Relaxed structures: Ge3Si8C

A uniaxial stress strained Ge3Si8C along [100]. Positive strain is tensile. Indices refer to the conventional cell of the ordered crystal (Cm). The atoms and the rest of the lattice relaxed, so that the only stress is the imposed one.

Ge3Si8C (Cm), -1.5% uniaxial strain along [100], relaxed in r2SCAN (VASP):
{"group": "Cm", "cell": {"a": 8.752, "b": 3.771, "c": 14.972, "beta": 106.84}, "sites": [["C", "2a", 0.4833, 0, 0.6612], ["Ge", "2a", 0.2425, 0.5, 0.4664], ["Ge", "2a", 0.3755, 0, 0.7682], ["Ge", "2a", 0.4479, 0.5, 0.8701], ["Si", "2a", 0.0032, 0.5, 0.3385], ["Si", "2a", 0.0719, 0, 0.1213], ["Si", "2a", 0.1003, 0, 0.6612], ["Si", "2a", 0.1182, 0.5, 0.2148], ["Si", "2a", 0.1873, 0, 0.9978], ["Si", "2a", 0.2797, 0, 0.5644], ["Si", "2a", 0.3344, 0.5, 0.9975], ["Si", "2a", 0.3558, 0.5, 0.3387]]}

Ge3Si8C (Cm), -1.5% uniaxial strain along [100], relaxed in PBEsol (VASP):
{"group": "Cm", "cell": {"a": 8.678, "b": 3.774, "c": 14.995, "beta": 106.63}, "sites": [["C", "2a", 0.4823, 0, 0.6615], ["Ge", "2a", 0.2444, 0.5, 0.4679], ["Ge", "2a", 0.373, 0, 0.7673], ["Ge", "2a", 0.4493, 0.5, 0.8685], ["Si", "2a", 0.0053, 0.5, 0.3392], ["Si", "2a", 0.0731, 0, 0.1216], ["Si", "2a", 0.0948, 0, 0.6611], ["Si", "2a", 0.1192, 0.5, 0.2145], ["Si", "2a", 0.1878, 0, 0.9973], ["Si", "2a", 0.278, 0, 0.5652], ["Si", "2a", 0.3363, 0.5, 0.9967], ["Si", "2a", 0.3564, 0.5, 0.3392]]}

Ge3Si8C (Cm), -3% uniaxial strain along [100], relaxed in r2SCAN (VASP):
{"group": "Cm", "cell": {"a": 8.619, "b": 3.78, "c": 15.021, "beta": 106.52}, "sites": [["C", "2a", 0.4833, 0, 0.6613], ["Ge", "2a", 0.2433, 0.5, 0.4673], ["Ge", "2a", 0.375, 0, 0.7682], ["Ge", "2a", 0.4479, 0.5, 0.8692], ["Si", "2a", 0.0039, 0.5, 0.3387], ["Si", "2a", 0.0724, 0, 0.1218], ["Si", "2a", 0.0991, 0, 0.6613], ["Si", "2a", 0.1182, 0.5, 0.2142], ["Si", "2a", 0.1871, 0, 0.9975], ["Si", "2a", 0.2792, 0, 0.5644], ["Si", "2a", 0.3349, 0.5, 0.9972], ["Si", "2a", 0.3558, 0.5, 0.3388]]}

Ge3Si8C (Cm), -3% uniaxial strain along [100], relaxed in PBEsol (VASP):
{"group": "Cm", "cell": {"a": 8.546, "b": 3.786, "c": 15.039, "beta": 106.3}, "sites": [["C", "2a", 0.4821, 0, 0.6616], ["Ge", "2a", 0.2455, 0.5, 0.4689], ["Ge", "2a", 0.3721, 0, 0.7673], ["Ge", "2a", 0.4497, 0.5, 0.8674], ["Si", "2a", 0.0063, 0.5, 0.3396], ["Si", "2a", 0.0737, 0, 0.1221], ["Si", "2a", 0.0928, 0, 0.6612], ["Si", "2a", 0.1192, 0.5, 0.2139], ["Si", "2a", 0.1879, 0, 0.997], ["Si", "2a", 0.2771, 0, 0.5652], ["Si", "2a", 0.3371, 0.5, 0.9962], ["Si", "2a", 0.3565, 0.5, 0.3394]]}

Ge3Si8C (Cm), -4.5% uniaxial strain along [100], relaxed in r2SCAN (VASP):
{"group": "Cm", "cell": {"a": 8.486, "b": 3.792, "c": 15.063, "beta": 106.2}, "sites": [["C", "2a", 0.4834, 0, 0.6615], ["Ge", "2a", 0.2441, 0.5, 0.4682], ["Ge", "2a", 0.3745, 0, 0.7683], ["Ge", "2a", 0.4482, 0.5, 0.8682], ["Si", "2a", 0.0046, 0.5, 0.3389], ["Si", "2a", 0.0729, 0, 0.1223], ["Si", "2a", 0.0974, 0, 0.6614], ["Si", "2a", 0.1181, 0.5, 0.2137], ["Si", "2a", 0.1872, 0, 0.9973], ["Si", "2a", 0.2786, 0, 0.5643], ["Si", "2a", 0.3355, 0.5, 0.9969], ["Si", "2a", 0.3557, 0.5, 0.339]]}

Ge3Si8C (Cm), -4.5% uniaxial strain along [100], relaxed in PBEsol (VASP):
{"group": "Cm", "cell": {"a": 8.414, "b": 3.799, "c": 15.08, "beta": 106.0}, "sites": [["C", "2a", 0.4817, 0, 0.6618], ["Ge", "2a", 0.2465, 0.5, 0.4699], ["Ge", "2a", 0.3711, 0, 0.7674], ["Ge", "2a", 0.4502, 0.5, 0.8664], ["Si", "2a", 0.0071, 0.5, 0.3398], ["Si", "2a", 0.0745, 0, 0.1226], ["Si", "2a", 0.0905, 0, 0.6613], ["Si", "2a", 0.1192, 0.5, 0.2134], ["Si", "2a", 0.1882, 0, 0.9969], ["Si", "2a", 0.2762, 0, 0.5652], ["Si", "2a", 0.3379, 0.5, 0.9958], ["Si", "2a", 0.3566, 0.5, 0.3396]]}

Ge3Si8C (Cm), -4.5% uniaxial strain along [100], other dimensions held, relaxed in r2SCAN (VASP):
{"group": "Cm", "cell": {"a": 8.486, "b": 3.762, "c": 14.864, "beta": 106.44}, "sites": [["C", "2a", 0.4842, 0, 0.6615], ["Ge", "2a", 0.244, 0.5, 0.4683], ["Ge", "2a", 0.3738, 0, 0.7682], ["Ge", "2a", 0.4486, 0.5, 0.868], ["Si", "2a", 0.0042, 0.5, 0.339], ["Si", "2a", 0.073, 0, 0.1222], ["Si", "2a", 0.0968, 0, 0.6614], ["Si", "2a", 0.1181, 0.5, 0.2138], ["Si", "2a", 0.1877, 0, 0.9972], ["Si", "2a", 0.2782, 0, 0.5646], ["Si", "2a", 0.3355, 0.5, 0.9966], ["Si", "2a", 0.356, 0.5, 0.3392]]}

Ge3Si8C (Cm), -4.5% uniaxial strain along [100], other dimensions held, relaxed in PBEsol (VASP):
{"group": "Cm", "cell": {"a": 8.414, "b": 3.762, "c": 14.895, "beta": 106.23}, "sites": [["C", "2a", 0.4821, 0, 0.6619], ["Ge", "2a", 0.2466, 0.5, 0.47], ["Ge", "2a", 0.37, 0, 0.7673], ["Ge", "2a", 0.451, 0.5, 0.8662], ["Si", "2a", 0.0071, 0.5, 0.3399], ["Si", "2a", 0.0747, 0, 0.1224], ["Si", "2a", 0.0896, 0, 0.6612], ["Si", "2a", 0.1194, 0.5, 0.2135], ["Si", "2a", 0.1889, 0, 0.9968], ["Si", "2a", 0.2754, 0, 0.5654], ["Si", "2a", 0.3382, 0.5, 0.9955], ["Si", "2a", 0.3569, 0.5, 0.3398]]}
